Crystal record: WMoVS6 (Cm)

The starting structure is that of MoS2 (R3m), with 1/3 of the Mo replaced by W and 1/3 of the Mo replaced by V in one ordered arrangement.

The geometry is from r2SCAN+D3(BJ) (VASP, 500 eV cutoff) under symmetry constraints.

Computing times, on virtual CPUs of a shared Intel Xeon server
Method | k-points | One run
r2SCAN+D3(BJ) (VASP) | 10×10×10 | 3.2 min on 16 CPUs
r2SCAN+rVV10 (VASP) | 10×10×10 | 7.3 min on 8 CPUs
One run is the wall time to compute the 9-atom cell from scratch, at fixed geometry with those k-points, plus any analysis of its bands, orbitals and charges, which differs between methods.

The formation energy's elemental references include the S8 molecule. The density of states is a broadened average over interpolated bands, and can be 20% or more from the value at the Fermi level itself.

Property | r2SCAN+D3(BJ)
Formation energy (eV/atom) | −1.028
Volume per atom (Å³) | 17.46
Density of states at E_F (states/eV per atom) | 0.34

It has no band gap in r2SCAN+D3(BJ).

The crystal is monoclinic (Cm). Its primitive cell in POSCAR format:
WMoVS6
1.0
0 -3.1739 0
-6.0613 1.587 -0.0771
-1.1718 1.587 -8.1851
S V Mo W
6 1 1 1
Direct
0.22 0.2502 0.1898
0.997 0.7473 0.2467
0.8929 0.259 0.5268
0.6634 0.7405 0.5863
0.5561 0.2475 0.8648
0.3362 0.7522 0.9203
0.9979 0.9988 0.9969
0.333 0.9999 0.6661
0.6675 0.9986 0.3364